Tetragonal Ba2Sr2Zn4Si3Ge from first principles

Ba2Sr2Zn4Si3Ge was built from BaSrMg2Si2 (P4mm) by replacing 25% of the Si by Ge in an ordered pattern, then replacing Mg by Zn.

The geometry is from r2SCAN (our DFT code, 500 eV cutoff) under symmetry constraints. Values from the hybrid HSE06 (our DFT code) and PBEsol (our DFT code) follow a separate relaxation.

Computing times, on virtual CPUs of a shared AMD EPYC server
Method | k-points | One run
r2SCAN (our DFT code) | 5×5×5 | 72 s on 1 CPU
PBEsol (our DFT code) | 5×5×5 | 42 s on 1 CPU
r2SCAN+SOC (our DFT code) | 5×5×5 | 75 s on 2 CPUs
HSE06 (our DFT code) | 5×5×5 | 62 s on 6 CPUs
One run is the wall time to compute the 12-atom cell from scratch, at fixed geometry with those k-points, plus any analysis of its bands, orbitals and charges, which differs between methods.

HSE06 tends to make a metal's bands too wide and its moments too large, so a GGA is often nearer to measurement. The density of states is a broadened average over interpolated bands, and can be 20% or more from the value at the Fermi level itself.

Property | Method and value
Formation energy (eV/atom) | r2SCAN gives −0.441, HSE06 gives −0.408, PBEsol gives −0.419
Volume per atom (Å³) | r2SCAN gives 24.69, HSE06 gives 24.84, PBEsol gives 23.73
Bulk modulus (GPa) | PBEsol gives 42
Density of states within 0.4 eV of E_F (states/eV per atom) | r2SCAN gives 0.17, HSE06 gives 0.13, PBEsol gives 0.20
Shear modulus (GPa) | PBEsol gives 29
Debye temperature from elasticity (K) | PBEsol gives 276

It has no band gap in r2SCAN. It has none in HSE06 either. With 7×7×7 k-points in place of 5×5×5, r2SCAN gives a density of states within 0.4 eV of E_F of 0.14 states/eV per atom. GAM in the program VASP disagrees on the formation energy, giving −0.069 eV/atom.

At 0 K, r2SCAN finds no imaginary vibration at the zone centre.

The crystal is tetragonal, I4mm (No. 107), with a = 6.282 Å, c = 15.013 Å. Its sites are Zn 8c (0.253, 0.253, 0.3282); Ge 2a (0, 0, 0.2280); Si 2a (0, 0, 0.7310), 4b (0, 1/2, 0.4200); Sr 4b (0, 1/2, 0.1762); Ba 2a (0, 0, 0.9917), 2a (0, 0, 0.4901).